Computed properties of SiNbO4 (R-3m)

SiNbO4 was derived from HfZrO4 (R-3m; itself made from ZrO2 by substitution) by replacing Zr by Nb, then replacing Hf by Si.

VASP relaxed the cell in PBE, with PBE PAW potentials (O, Si, Nb_sv), a 520 eV cutoff, Gaussian smearing of 0.1 eV. A copy was also relaxed with the machine-learned potential MACE-MPA-0.

Computing times, on virtual CPUs of a shared server
Method | k-points | One run
PBE (VASP) | 13×13×13 | 1.9 min on 1 CPU
SCAN (VASP) | 13×13×13 | 5.3 min on 1 CPU
MACE-MPA-0 | n/a | under 1 s on 1 CPU
One run is the wall time to compute the 6-atom cell from scratch, at fixed geometry with those k-points, plus any analysis of its bands, orbitals and charges, which differs between methods.

A machine-learned potential finds that this structure, once disturbed, distorts and gains at least 443 meV per atom. The density of states is a broadened average over interpolated bands, and can be 20% or more from the value at the Fermi level itself.

The crystal is trigonal, R-3m (No. 166, hexagonal axes), with a = 3.549 Å, c = 15.432 Å. Its sites are O 6c (0, 0, 0.3816), 6c (0, 0, 0.1322); Nb 3a (0, 0, 0); Si 3b (0, 0, 1/2).

Property | Method and value
Formation energy (eV/atom) | PBE gives −1.956, MACE-MPA-0 gives −2.076
Volume per atom (Å³) | PBE gives 9.35, MACE-MPA-0 gives 9.32
Density of states at E_F (states/eV per atom) | PBE gives 0.33

It has no band gap in PBE, and the states at the Fermi level are mainly Nb d.

At 0 K, MACE-MPA-0 finds it unstable against strain.